Tetragonal CuNa2SbI6 from first principles

This crystal was built from LiAg2SbI6 (P4/m; itself made from CsSnI3 by substitution) by replacing Ag by Na, then replacing Li by Cu.

How was it computed?
The geometry is from PBE (VASP, 520 eV cutoff) under symmetry constraints. Values from the machine-learned potential PET-MAD-S 1.6 and PBEsol (GPAW) follow a separate relaxation.

Computing times, on virtual CPUs of a shared server
Method | k-points | One run
PBE (VASP) | 3×3×5 | not given
PBEsol (GPAW) | 3×3×5 | 2.6 min on 2 CPUs
r2SCAN (VASP) | 3×3×5 | not given
PET-MAD-S 1.6 | n/a | under 1 s on 1 CPU
One run is the wall time to compute the 10-atom cell from scratch, at fixed geometry with those k-points, plus any analysis of its bands, orbitals and charges, which differs between methods.

A machine-learned potential finds that this structure, once disturbed, distorts and gains at least 101 meV per atom. The formation energy's elemental references include the I2 molecule.

Where are the atoms?
The crystal is tetragonal (P4/m). Its primitive cell in extended XYZ format, in Å:
10
Lattice="8.0049 0 0 0 8.0049 0 0 0 5.877" pbc="T T T"
Cu 0 0 2.938
Na 0 4.002 0
Na 4.002 0 0
Sb 4.002 4.002 2.938
I 6.666 5.481 2.938
I 5.481 1.339 2.938
I 4.002 4.002 0
I 0 0 0
I 1.339 2.524 2.938
I 2.524 6.666 2.938

Na has 8 I at 3.55 to 4.00 Å; Cu has 6 I at 2.86 to 2.94 Å; Sb has 6 I at 2.94 to 3.05 Å.

What does the calculation predict?
Property | PBE | PET-MAD-S 1.6 | PBEsol
Formation energy (eV/atom) | −0.642 | −0.773 | −0.725
Volume per atom (Å³) | 37.66 | 36.57 | 35.41
Bulk modulus (GPa) | n/a | 24 | n/a
Highest TO phonon at Γ (cm⁻¹) | 122 | 137 | n/a

It has no band gap in PBE.

What is known of its stability?
At 0 K, PBE finds it unstable, with imaginary vibration at the zone centre (down to 64i cm⁻¹).